Relaxed structures: Ti3NbRu4

Films of Ti3NbRu4 with (110) faces were cut to different thicknesses. Each has the bulk's composition, and bare surfaces. The in-plane lattice was held at the bulk's, and all atoms relaxed.

Ti3NbRu4 (P4/mmm), relaxed in r2SCAN+rVV10:
{"group": "P4/mmm", "cell": {"a": 3.074, "c": 12.377}, "sites": [["Nb", "1a", 0, 0, 0], ["Ru", "2h", 0.5, 0.5, 0.1321], ["Ru", "2h", 0.5, 0.5, 0.3767], ["Ti", "1b", 0, 0, 0.5], ["Ti", "2g", 0, 0, 0.2546]]}

The (110) surface of Ti3NbRu4 (P4/mmm), 4.3 Å film, relaxed in r2SCAN:
16
Lattice="12.4076 0 0 0 4.358 0 0 0 15.1638" pbc="T T F"
Nb 0 2.179 6.472
Ti 3.148 2.179 6.538
Ti 6.204 2.179 6.547
Ti 9.26 2.179 6.538
Ru 1.548 0 6.646
Ru 4.653 0 6.641
Ru 7.754 0 6.641
Ru 10.859 0 6.646
Ru 1.548 2.179 8.517
Ru 4.653 2.179 8.523
Ru 7.754 2.179 8.523
Ru 10.859 2.179 8.517
Ti 3.148 0 8.626
Ti 6.204 0 8.617
Ti 9.26 0 8.626
Nb 0 0 8.692

The (110) surface of Ti3NbRu4 (P4/mmm), 4.3 Å film, relaxed in PBEsol:
16
Lattice="12.347 0 0 0 4.327 0 0 0 15.1638" pbc="T T F"
Nb 0 2.164 6.479
Ti 3.132 2.164 6.542
Ti 9.215 2.164 6.542
Ru 4.631 0 6.646
Ru 7.716 0 6.646
Ti 6.174 2.164 6.553
Ru 1.545 0 6.651
Ru 10.802 0 6.651
Ru 1.545 2.164 8.513
Ru 4.631 2.164 8.518
Ru 7.716 2.164 8.518
Ru 10.802 2.164 8.513
Ti 3.132 0 8.621
Ti 6.174 0 8.611
Ti 9.215 0 8.621
Nb 0 0 8.685

The (110) surface of Ti3NbRu4 (P4/mmm), 4.3 Å film, relaxed in r2SCAN+rVV10:
16
Lattice="12.3783 0 0 0 4.3465 0 0 0 15.1638" pbc="T T F"
Nb 0 2.173 6.467
Ti 3.14 2.173 6.534
Ti 6.189 2.173 6.543
Ti 9.238 2.173 6.534
Ru 1.545 0 6.647
Ru 4.642 0 6.641
Ru 7.736 0 6.641
Ru 10.833 0 6.647
Ru 1.545 2.173 8.517
Ru 4.642 2.173 8.523
Ru 7.736 2.173 8.523
Ru 10.833 2.173 8.517
Ti 3.14 0 8.629
Ti 6.189 0 8.62
Ti 9.238 0 8.629
Nb 0 0 8.696

The (110) surface of Ti3NbRu4 (P4/mmm), 6.5 Å film, relaxed in r2SCAN:
24
Lattice="12.4076 0 0 0 4.358 0 0 0 17.3276" pbc="T T F"
Nb 0 2.179 6.36
Ti 3.118 2.179 6.48
Ti 6.204 2.179 6.521
Ti 9.289 2.179 6.48
Ru 1.566 0 6.614
Ru 4.656 0 6.623
Ru 7.752 0 6.623
Ru 10.842 0 6.614
Nb 0 0 8.664
Ti 3.146 0 8.664
Ti 6.204 0 8.664
Ti 9.262 0 8.664
Ru 1.552 2.179 8.664
Ru 4.647 2.179 8.664
Ru 7.761 2.179 8.664
Ru 10.855 2.179 8.664
Ru 1.566 0 10.714
Ru 4.656 0 10.704
Ru 7.752 0 10.704
Ru 10.842 0 10.714
Ti 3.118 2.179 10.847
Ti 6.204 2.179 10.806
Ti 9.289 2.179 10.847
Nb 0 2.179 10.968

The (110) surface of Ti3NbRu4 (P4/mmm), 6.5 Å film, relaxed in PBEsol:
24
Lattice="12.347 0 0 0 4.327 0 0 0 17.3276" pbc="T T F"
Nb 0 2.164 6.39
Ti 3.109 2.164 6.491
Ti 6.174 2.164 6.532
Ti 9.238 2.164 6.491
Ru 1.561 0 6.622
Ru 4.634 0 6.635
Ru 7.713 0 6.635
Ru 10.786 0 6.622
Nb 0 0 8.664
Ti 3.131 0 8.664
Ti 6.174 0 8.664
Ti 9.216 0 8.664
Ru 1.551 2.164 8.664
Ru 4.625 2.164 8.664
Ru 7.722 2.164 8.664
Ru 10.796 2.164 8.664
Ru 1.561 0 10.706
Ru 4.634 0 10.692
Ru 7.713 0 10.692
Ru 10.786 0 10.706
Ti 3.109 2.164 10.837
Ti 6.174 2.164 10.796
Ti 9.238 2.164 10.837
Nb 0 2.164 10.938

The (110) surface of Ti3NbRu4 (P4/mmm), 6.5 Å film, relaxed in r2SCAN+rVV10:
24
Lattice="12.3783 0 0 0 4.3465 0 0 0 17.3276" pbc="T T F"
Nb 0 2.173 6.36
Ti 3.112 2.173 6.479
Ti 6.189 2.173 6.521
Ti 9.267 2.173 6.479
Ru 1.563 0 6.616
Ru 4.645 0 6.625
Ru 7.733 0 6.625
Ru 10.815 0 6.616
Nb 0 0 8.664
Ti 3.138 0 8.664
Ti 6.189 0 8.664
Ti 9.241 0 8.664
Ru 1.549 2.173 8.664
Ru 4.636 2.173 8.664
Ru 7.742 2.173 8.664
Ru 10.829 2.173 8.664
Ru 1.563 0 10.711
Ru 4.645 0 10.703
Ru 7.733 0 10.703
Ru 10.815 0 10.711
Ti 3.112 2.173 10.849
Ti 6.189 2.173 10.807
Ti 9.267 2.173 10.849
Nb 0 2.173 10.968

The (110) surface of Ti3NbRu4 (P4/mmm), 8.7 Å film, relaxed in r2SCAN:
32
Lattice="12.4076 0 0 0 4.358 0 0 0 19.4913" pbc="T T F"
Nb 0 2.179 6.313
Ti 3.13 2.179 6.456
Ti 6.204 2.179 6.492
Ti 9.278 2.179 6.456
Ru 1.563 0 6.615
Ru 4.655 0 6.641
Ru 7.753 0 6.641
Ru 10.844 0 6.615
Nb 0 0 8.597
Ti 3.155 0 8.624
Ti 6.204 0 8.632
Ti 9.252 0 8.624
Ru 1.566 2.179 8.637
Ru 10.842 2.179 8.637
Ru 4.653 2.179 8.662
Ru 7.755 2.179 8.662
Ru 4.653 0 10.829
Ru 7.755 0 10.829
Ru 1.566 0 10.855
Ru 10.842 0 10.855
Nb 0 2.179 10.894
Ti 3.155 2.179 10.867
Ti 6.204 2.179 10.859
Ti 9.252 2.179 10.867
Ru 1.563 2.179 12.876
Ru 4.655 2.179 12.85
Ru 7.753 2.179 12.85
Ru 10.844 2.179 12.876
Ti 3.13 0 13.035
Ti 6.204 0 12.999
Ti 9.278 0 13.035
Nb 0 0 13.178

The (110) surface of Ti3NbRu4 (P4/mmm), 8.7 Å film, relaxed in PBEsol:
32
Lattice="12.347 0 0 0 4.327 0 0 0 19.4913" pbc="T T F"
Nb 0 2.164 6.349
Ti 3.116 2.164 6.474
Ti 6.174 2.164 6.515
Ti 9.231 2.164 6.474
Ru 1.558 0 6.629
Ru 10.789 0 6.629
Ru 4.632 0 6.657
Ru 7.715 0 6.657
Nb 0 0 8.611
Ti 3.14 0 8.634
Ti 6.174 0 8.641
Ti 9.207 0 8.634
Ru 1.565 2.164 8.641
Ru 10.782 2.164 8.641
Ru 4.631 2.164 8.668
Ru 7.716 2.164 8.668
Ru 4.631 0 10.824
Ru 7.716 0 10.824
Ru 1.565 0 10.85
Ru 10.782 0 10.85
Nb 0 2.164 10.88
Ti 3.14 2.164 10.857
Ti 6.174 2.164 10.85
Ti 9.207 2.164 10.857
Ru 4.632 2.164 12.834
Ru 7.715 2.164 12.834
Ru 1.558 2.164 12.863
Ru 10.789 2.164 12.863
Ti 3.116 0 13.017
Ti 6.174 0 12.976
Ti 9.231 0 13.017
Nb 0 0 13.142

The (110) surface of Ti3NbRu4 (P4/mmm), 8.7 Å film, relaxed in r2SCAN+rVV10:
32
Lattice="12.3783 0 0 0 4.3465 0 0 0 19.4913" pbc="T T F"
Nb 0 2.173 6.315
Ti 3.123 2.173 6.456
Ti 6.189 2.173 6.492
Ti 9.255 2.173 6.456
Ru 1.561 0 6.619
Ru 4.644 0 6.646
Ru 7.734 0 6.646
Ru 10.817 0 6.619
Nb 0 0 8.601
Ti 3.148 0 8.628
Ti 6.189 0 8.636
Ti 9.231 0 8.628
Ru 1.563 2.173 8.64
Ru 10.815 2.173 8.64
Ru 4.642 2.173 8.665
Ru 7.736 2.173 8.665
Ru 4.642 0 10.826
Ru 7.736 0 10.826
Ru 1.563 0 10.851
Ru 10.815 0 10.851
Nb 0 2.173 10.89
Ti 3.148 2.173 10.863
Ti 6.189 2.173 10.855
Ti 9.231 2.173 10.863
Ru 4.644 2.173 12.846
Ru 7.734 2.173 12.846
Ru 1.561 2.173 12.872
Ru 10.817 2.173 12.872
Ti 3.123 0 13.035
Ti 6.189 0 12.999
Ti 9.255 0 13.035
Nb 0 0 13.176

The (110) surface of Ti3NbRu4 (P4/mmm), 10.8 Å film, relaxed in r2SCAN:
40
Lattice="12.4076 0 0 0 4.358 0 0 0 21.6551" pbc="T T F"
Nb 0 2.179 6.291
Ti 3.134 2.179 6.429
Ti 9.274 2.179 6.429
Ti 6.204 2.179 6.457
Ru 1.571 0 6.607
Ru 4.654 0 6.644
Ru 7.753 0 6.644
Ru 10.837 0 6.607
Nb 0 0 8.565
Ti 3.158 0 8.613
Ti 6.204 0 8.623
Ti 9.249 0 8.613
Ru 1.571 2.179 8.634
Ru 10.837 2.179 8.634
Ru 4.656 2.179 8.666
Ru 7.752 2.179 8.666
Ru 1.578 0 10.828
Ru 4.655 0 10.828
Ru 7.753 0 10.828
Ru 10.83 0 10.828
Nb 0 2.179 10.828
Ti 3.155 2.179 10.828
Ti 6.204 2.179 10.828
Ti 9.252 2.179 10.828
Ti 3.158 0 13.042
Ti 6.204 0 13.032
Ti 9.249 0 13.042
Ru 1.571 2.179 13.021
Ru 4.656 2.179 12.989
Ru 7.752 2.179 12.989
Ru 10.837 2.179 13.021
Nb 0 0 13.09
Ru 1.571 0 15.048
Ru 4.654 0 15.011
Ru 7.753 0 15.011
Ru 10.837 0 15.048
Ti 3.134 2.179 15.227
Ti 6.204 2.179 15.198
Ti 9.274 2.179 15.227
Nb 0 2.179 15.364

The (110) surface of Ti3NbRu4 (P4/mmm), 10.8 Å film, relaxed in PBEsol:
40
Lattice="12.347 0 0 0 4.327 0 0 0 21.6551" pbc="T T F"
Nb 0 2.164 6.34
Ti 3.119 2.164 6.457
Ti 6.174 2.164 6.49
Ti 9.228 2.164 6.457
Ru 1.565 0 6.628
Ru 10.782 0 6.628
Ru 4.632 0 6.668
Ru 7.715 0 6.668
Nb 0 0 8.593
Ti 3.142 0 8.631
Ti 6.174 0 8.641
Ti 9.205 0 8.631
Ru 1.572 2.164 8.641
Ru 10.775 2.164 8.641
Ru 4.635 2.164 8.676
Ru 7.712 2.164 8.676
Ru 1.579 0 10.828
Ru 4.634 0 10.828
Ru 7.713 0 10.828
Ru 10.768 0 10.828
Nb 0 2.164 10.828
Ti 3.136 2.164 10.828
Ti 6.174 2.164 10.828
Ti 9.211 2.164 10.828
Ti 3.142 0 13.024
Ti 6.174 0 13.014
Ti 9.205 0 13.024
Ru 1.572 2.164 13.014
Ru 4.635 2.164 12.979
Ru 7.712 2.164 12.979
Ru 10.775 2.164 13.014
Nb 0 0 13.062
Ru 1.565 0 15.027
Ru 4.632 0 14.987
Ru 7.715 0 14.987
Ru 10.782 0 15.027
Ti 3.119 2.164 15.198
Ti 6.174 2.164 15.165
Ti 9.228 2.164 15.198
Nb 0 2.164 15.315

The (110) surface of Ti3NbRu4 (P4/mmm), 10.8 Å film, relaxed in r2SCAN+rVV10:
40
Lattice="12.3783 0 0 0 4.3465 0 0 0 21.6551" pbc="T T F"
Nb 0 2.173 6.297
Ti 3.127 2.173 6.43
Ti 9.251 2.173 6.43
Ti 6.189 2.173 6.458
Ru 1.568 0 6.614
Ru 10.81 0 6.614
Ru 4.643 0 6.651
Ru 7.735 0 6.651
Nb 0 0 8.572
Ti 3.151 0 8.619
Ti 6.189 0 8.629
Ti 9.228 0 8.619
Ru 1.568 2.173 8.64
Ru 10.81 2.173 8.64
Ru 4.645 2.173 8.671
Ru 7.733 2.173 8.671
Ru 1.576 0 10.828
Ru 4.644 0 10.828
Ru 7.734 0 10.828
Ru 10.803 0 10.828
Nb 0 2.173 10.828
Ti 3.148 2.173 10.828
Ti 6.189 2.173 10.828
Ti 9.231 2.173 10.828
Ti 3.151 0 13.036
Ti 6.189 0 13.026
Ti 9.228 0 13.036
Ru 1.568 2.173 13.015
Ru 4.645 2.173 12.984
Ru 7.733 2.173 12.984
Ru 10.81 2.173 13.015
Nb 0 0 13.084
Ru 1.568 0 15.041
Ru 4.643 0 15.004
Ru 7.735 0 15.004
Ru 10.81 0 15.041
Ti 3.127 2.173 15.225
Ti 6.189 2.173 15.197
Ti 9.251 2.173 15.225
Nb 0 2.173 15.359
